Hexagonal Mn2CoFeGe2 from first principles

Mn2CoFeGe2 was modelled from Mn2CoNiGe2 (P-6m2; itself made from MnNiGe by substitution) by replacing Ni by Fe.

Method
PBEsol: plane-wave DFT (GPAW), gave the structure
MACE-MPA-0: machine-learned potential, relaxed for itself

Computing times, on virtual CPUs of a shared server
Method | k-points | One run
PBEsol (GPAW) | 10×10×7 | 2.2 min on 4 CPUs
MACE-MPA-0 | n/a | under 1 s on 1 CPU
One run is the wall time to compute the 6-atom cell from scratch, at fixed geometry with those k-points, plus any analysis of its bands, orbitals and charges, which differs between methods.

The density of states is a broadened average over interpolated bands, and can be 20% or more from the value at the Fermi level itself. The formation energy's elemental references include antiferromagnetic fcc Mn. The spins were started parallel, and another order may lie lower.

Structure
data_Mn2CoFeGe2
_symmetry_space_group_name_H-M 'P-6m2'
_symmetry_Int_Tables_number 187
_cell_length_a 4.04
_cell_length_b 4.04
_cell_length_c 4.996
_cell_angle_alpha 90
_cell_angle_beta 90
_cell_angle_gamma 120
loop_
_atom_site_label
_atom_site_fract_x
_atom_site_fract_y
_atom_site_fract_z
Mn1 0.6667 0.3333 0.2533
Co1 0.3333 0.6667 0
Fe1 0 0 0.5
Ge1 0.3333 0.6667 0.5
Ge2 0 0 0

Stability
At 0 K, MACE-MPA-0 finds it unstable, with imaginary vibration at the zone centre (down to 79i cm⁻¹).

Properties
Property | Method and value
Formation energy (eV/atom) | PBEsol gives −0.170, MACE-MPA-0 gives −0.169
Spin moment per atom (μB) | PBEsol gives 0.92
Volume per atom (Å³) | PBEsol gives 11.77, MACE-MPA-0 gives 12.56
Bulk modulus (GPa) | MACE-MPA-0 gives 133
Density of states at E_F (states/eV per atom) | PBEsol gives 0.72

It has no band gap in PBEsol, and the states at the Fermi level are mainly Mn d, Fe d and Co d.